Computed properties of CsKPtCl3Br3 (R3m)

CsKPtCl3Br3 was derived from Rb2PtCl3Br3 (R3m; itself made from Rb2PtCl6 by substitution) by replacing 50% of the Rb by Cs in an ordered pattern, then replacing Rb by K.

Our DFT code relaxed the cell in PBE, with our DFT code's soft PAW datasets, plane waves to 420 eV, Gaussian smearing of 0.02 eV. That geometry also served for the hybrid HSE06@PBE (GPAW). A copy was also relaxed with the machine-learned potential PET-MAD-S 1.6.

Computing times, on virtual CPUs of a shared Intel Xeon (Granite Rapids) server
Method | k-points | One run
PBE (our DFT code) | 4×4×4 | 56 s on 1 CPU
r2SCAN (our DFT code) | 4×4×4 | 34 s on 1 CPU
HSE06@PBE (GPAW) | 3×3×3 | not given
PET-MAD-S 1.6 | n/a | under 1 s on 1 CPU
One run is the wall time to compute the 9-atom cell from scratch, at fixed geometry with those k-points, plus any analysis of its bands, orbitals and charges, which differs between methods.

The HSE06@PBE k-mesh misses a band edge, which was reached by a step of 0.20 eV along the PBE bands. Spin-orbit coupling is left out of the properties listed below, though the crystal holds Pt. The formation energy's elemental references include the Br2 molecule.

The crystal is trigonal (R3m). Its primitive cell in fractional coordinates:
a, b, c = 7.536, 7.536, 7.536 Å; α, β, γ = 59.54°, 59.54°, 59.54°
Cl 0.7736 0.2189 0.7736
Cl 0.2189 0.7736 0.7736
Cl 0.7736 0.7736 0.2189
Br 0.7618 0.231 0.231
Br 0.231 0.7618 0.231
Br 0.231 0.231 0.7618
Cs 0.2475 0.2475 0.2475
K 0.7663 0.7663 0.7663
Pt 0.9964 0.9964 0.9964

Method | Band gap (eV) | Formation energy (eV/atom) | Volume per atom (Å³) | Bulk modulus (GPa)
PBE | 1.63 | −1.199 | 33.27 | 8
HSE06@PBE | 2.75 | n/a | n/a | n/a
PET-MAD-S 1.6 | n/a | −1.407 | 31.03 | 12

In PBE the gap is nearly direct; the valence edge is mainly Br p and Cl p; the conduction edge is mainly Pt d and Cl p.

At 0 K, PBE finds no imaginary vibration at the zone centre.